NiIn3 (Immm)

NiIn3 was built from CuIn3 (C2/m; itself made from In by substitution) by replacing Cu by Ni.

The geometry is from PBEsol (420 eV cutoff) under symmetry constraints. Values from the machine-learned potential MACE-MPA-0 follow a separate relaxation.

Computing times, on virtual CPUs of a shared Intel Xeon (Granite Rapids) server
Method | k-points | One run
PBEsol | 12×12×12 | 2.7 min on 1 CPU
r2SCAN+rVV10 | 12×12×12 | 2.3 min on 1 CPU
MACE-MPA-0 | n/a | under 1 s on 1 CPU
One run is the wall time to compute the 4-atom cell from scratch, at fixed geometry with those k-points, plus any analysis of its bands, orbitals and charges, which differs between methods.

A machine-learned potential finds that this structure, once disturbed, distorts and gains at least 32 meV per atom. The density of states is a broadened average over interpolated bands, and can be 20% or more from the value at the Fermi level itself. In a related crystal, the mean Fermi velocity still moved on a denser k-mesh. The properties listed below are for a state with no moment on Ni. The Fermi velocity is from interpolated bands, which at times puts it 10 to 20% too low.

The crystal is orthorhombic (Immm). Its primitive cell in extended XYZ format, in Å:
4
Lattice="6.7056 -1.491 0.0243 6.7056 1.491 0.0243 -1.416 0 4.097" pbc="T T T"
Ni -0.708 0 2.049
In 8.176 0 2.826
In 3.819 0 1.32
In 6.706 0 0.024

Property | Method and value
Formation energy (eV/atom) | PBEsol gives −0.049, MACE-MPA-0 gives −0.041
Volume per atom (Å³) | PBEsol gives 20.51, MACE-MPA-0 gives 21.74
Density of states at E_F (states/eV per atom) | PBEsol gives 0.45
Highest phonon at Γ (cm⁻¹) | PBEsol gives 222, MACE-MPA-0 gives 193
Mean Fermi velocity (10⁵ m/s) | PBEsol gives 8.6

It has no band gap in PBEsol, and the states at the Fermi level are mainly In p and Ni d.

At 0 K, PBEsol finds no imaginary vibration at the zone centre, though MACE-MPA-0 finds almost no stiffness against one strain.